Relaxed structures: GaAlN2

In GaAlN2, one Ga atom in 8 (site 1 of 2) was replaced by Fe, Zn or Pb. All runs used one cell of 32 atoms, in which the atoms and the lattice relaxed.

Fe substituting for Ga (site 1 of 2) in GaAlN2 (P3m1), 1 in 8, spin-polarized, relaxed in r2SCAN:
{"group": "P3m1", "cell": {"a": 6.293, "c": 10.189}, "sites": [["Al", "1a", 0, 0, 0.0033], ["Al", "1c", "2/3", "1/3", 0.2471], ["Al", "3d", 0.0002, 0.5001, 0.0036], ["Al", "3d", 0.1666, 0.3332, 0.2467], ["Fe", "1c", "2/3", "1/3", 0.752], ["Ga", "1a", 0, 0, 0.4963], ["Ga", "3d", 0.0005, 0.5002, 0.4959], ["Ga", "3d", 0.1665, 0.333, 0.7523], ["N", "1a", 0, 0, 0.3035], ["N", "1a", 0, 0, 0.8172], ["N", "1c", "2/3", "1/3", 0.061], ["N", "1c", "2/3", "1/3", 0.5582], ["N", "3d", 0.0004, 0.5002, 0.3031], ["N", "3d", 0.0026, 0.5013, 0.8179], ["N", "3d", 0.1665, 0.3329, 0.0608], ["N", "3d", 0.1667, 0.3334, 0.5602]]}

Fe substituting for Ga (site 1 of 2) in GaAlN2 (P3m1), 1 in 8, spin-polarized, relaxed in PBE:
{"group": "P3m1", "cell": {"a": 6.348, "c": 10.285}, "sites": [["Al", "1a", 0, 0, 0.0036], ["Al", "1c", "2/3", "1/3", 0.2469], ["Al", "3d", 0.1666, 0.3333, 0.2463], ["Al", "3d", 0.5, 0.0001, 0.0037], ["Fe", "1c", "2/3", "1/3", 0.7521], ["Ga", "1a", 0, 0, 0.4959], ["Ga", "3d", 0.0003, 0.5002, 0.4958], ["Ga", "3d", 0.1664, 0.3328, 0.7525], ["N", "1a", 0, 0, 0.3029], ["N", "1a", 0, 0, 0.8179], ["N", "1c", "2/3", "1/3", 0.0612], ["N", "1c", "2/3", "1/3", 0.5592], ["N", "3d", 0.0004, 0.5002, 0.3026], ["N", "3d", 0.0013, 0.5007, 0.8182], ["N", "3d", 0.1665, 0.333, 0.0607], ["N", "3d", 0.1667, 0.3334, 0.5602]]}

Zn substituting for Ga (site 1 of 2) in GaAlN2 (P3m1), 1 in 8, relaxed in r2SCAN:
{"group": "P3m1", "cell": {"a": 6.279, "c": 10.234}, "sites": [["Al", "1a", 0, 0, 0.0038], ["Al", "1c", "2/3", "1/3", 0.2473], ["Al", "3d", 0.0004, 0.5002, 0.0043], ["Al", "3d", 0.1666, 0.3332, 0.2466], ["Ga", "1a", 0, 0, 0.4959], ["Ga", "3d", 0.1668, 0.3336, 0.7513], ["Ga", "3d", 0.5004, 0.0008, 0.495], ["N", "1a", 0, 0, 0.3043], ["N", "1a", 0, 0, 0.8173], ["N", "1c", "2/3", "1/3", 0.0616], ["N", "1c", "2/3", "1/3", 0.5547], ["N", "3d", 0.0011, 0.5005, 0.3029], ["N", "3d", 0.0075, 0.5037, 0.8197], ["N", "3d", 0.1662, 0.3323, 0.0617], ["N", "3d", 0.1668, 0.3335, 0.5605], ["Zn", "1c", "2/3", "1/3", 0.7488]]}

Zn substituting for Ga (site 1 of 2) in GaAlN2 (P3m1), 1 in 8, relaxed in PBE:
{"group": "P3m1", "cell": {"a": 6.337, "c": 10.334}, "sites": [["Al", "1a", 0, 0, 0.0041], ["Al", "1c", "2/3", "1/3", 0.247], ["Al", "3d", 0.0004, 0.5002, 0.0045], ["Al", "3d", 0.1666, 0.3332, 0.2463], ["Ga", "1a", 0, 0, 0.4956], ["Ga", "3d", 0.1669, 0.3337, 0.7517], ["Ga", "3d", 0.5004, 0.0009, 0.4946], ["N", "1a", 0, 0, 0.3038], ["N", "1a", 0, 0, 0.8179], ["N", "1c", "2/3", "1/3", 0.0617], ["N", "1c", "2/3", "1/3", 0.5549], ["N", "3d", 0.001, 0.5005, 0.3023], ["N", "3d", 0.0073, 0.5036, 0.8203], ["N", "3d", 0.1661, 0.3323, 0.0617], ["N", "3d", 0.1668, 0.3336, 0.5606], ["Zn", "1c", "2/3", "1/3", 0.7488]]}

Pb substituting for Ga (site 1 of 2) in GaAlN2 (P3m1), 1 in 8, spin-polarized, relaxed in r2SCAN:
{"group": "P3m1", "cell": {"a": 6.351, "c": 10.352}, "sites": [["Al", "1a", 0, 0, 0.0037], ["Al", "1c", "2/3", "1/3", 0.2509], ["Al", "3d", 0.0032, 0.5016, 0.0108], ["Al", "3d", 0.1656, 0.3312, 0.2458], ["Ga", "1a", 0, 0, 0.4984], ["Ga", "3d", 0.0086, 0.5043, 0.4883], ["Ga", "3d", 0.1677, 0.3355, 0.7548], ["N", "1a", 0, 0, 0.307], ["N", "1a", 0, 0, 0.8172], ["N", "1c", "2/3", "1/3", 0.0637], ["N", "1c", "2/3", "1/3", 0.5172], ["N", "3d", 0.0059, 0.503, 0.2986], ["N", "3d", 0.0281, 0.5141, 0.8295], ["N", "3d", 0.1645, 0.329, 0.0638], ["N", "3d", 0.1676, 0.3353, 0.5617], ["Pb", "1c", "2/3", "1/3", 0.7417]]}

Pb substituting for Ga (site 1 of 2) in GaAlN2 (P3m1), 1 in 8, spin-polarized, relaxed in PBE (doubtful):
{"group": "P3m1", "cell": {"a": 6.412, "c": 10.444}, "sites": [["Al", "1a", 0, 0, 0.0041], ["Al", "1c", "2/3", "1/3", 0.2497], ["Al", "3d", 0.0041, 0.502, 0.0108], ["Al", "3d", 0.1656, 0.3312, 0.2456], ["Ga", "1a", 0, 0, 0.4977], ["Ga", "3d", 0.0077, 0.5039, 0.4883], ["Ga", "3d", 0.1675, 0.335, 0.7545], ["N", "1a", 0, 0, 0.3062], ["N", "1a", 0, 0, 0.8177], ["N", "1c", "2/3", "1/3", 0.0628], ["N", "1c", "2/3", "1/3", 0.5222], ["N", "3d", 0.0052, 0.5026, 0.2982], ["N", "3d", 0.0298, 0.5149, 0.8293], ["N", "3d", 0.1644, 0.3289, 0.0638], ["N", "3d", 0.1675, 0.3351, 0.5613], ["Pb", "1c", "2/3", "1/3", 0.7441]]}
